Relaxed structures: HgZn3Te4

In HgZn3Te4, every Te atom was replaced by S or Se. Each began in the structure of HgZn3Te4, and the atoms and the lattice relaxed within its symmetry.

HgZn3Te4 (P3m1), relaxed in PBE+D3 (CP2K):
{"group": "P3m1", "cell": {"a": 4.397, "c": 14.579}, "sites": [["Hg", "1b", "1/3", "2/3", 0.0055], ["Te", "1b", "1/3", "2/3", 0.1983], ["Te", "1b", "1/3", "2/3", 0.6828], ["Te", "1c", "2/3", "1/3", 0.44], ["Te", "1c", "2/3", "1/3", 0.9241], ["Zn", "1b", "1/3", "2/3", 0.4999], ["Zn", "1c", "2/3", "1/3", 0.257], ["Zn", "1c", "2/3", "1/3", 0.7425]]}

HgZn3S4 (P3m1), relaxed in PBE (VASP):
{"group": "P3m1", "cell": {"a": 3.928, "c": 13.028}, "sites": [["Hg", "1b", "1/3", "2/3", 0.0071], ["S", "1b", "1/3", "2/3", 0.2026], ["S", "1b", "1/3", "2/3", 0.681], ["S", "1c", "2/3", "1/3", 0.4415], ["S", "1c", "2/3", "1/3", 0.9188], ["Zn", "1b", "1/3", "2/3", 0.5], ["Zn", "1c", "2/3", "1/3", 0.2604], ["Zn", "1c", "2/3", "1/3", 0.7387]]}

HgZn3Se4 (P3m1), relaxed in PBE+D3 (CP2K):
{"group": "P3m1", "cell": {"a": 4.081, "c": 13.558}, "sites": [["Hg", "1b", "1/3", "2/3", 0.0073], ["Se", "1b", "1/3", "2/3", 0.2015], ["Se", "1b", "1/3", "2/3", 0.6819], ["Se", "1c", "2/3", "1/3", 0.441], ["Se", "1c", "2/3", "1/3", 0.9204], ["Zn", "1b", "1/3", "2/3", 0.5004], ["Zn", "1c", "2/3", "1/3", 0.2584], ["Zn", "1c", "2/3", "1/3", 0.7391]]}
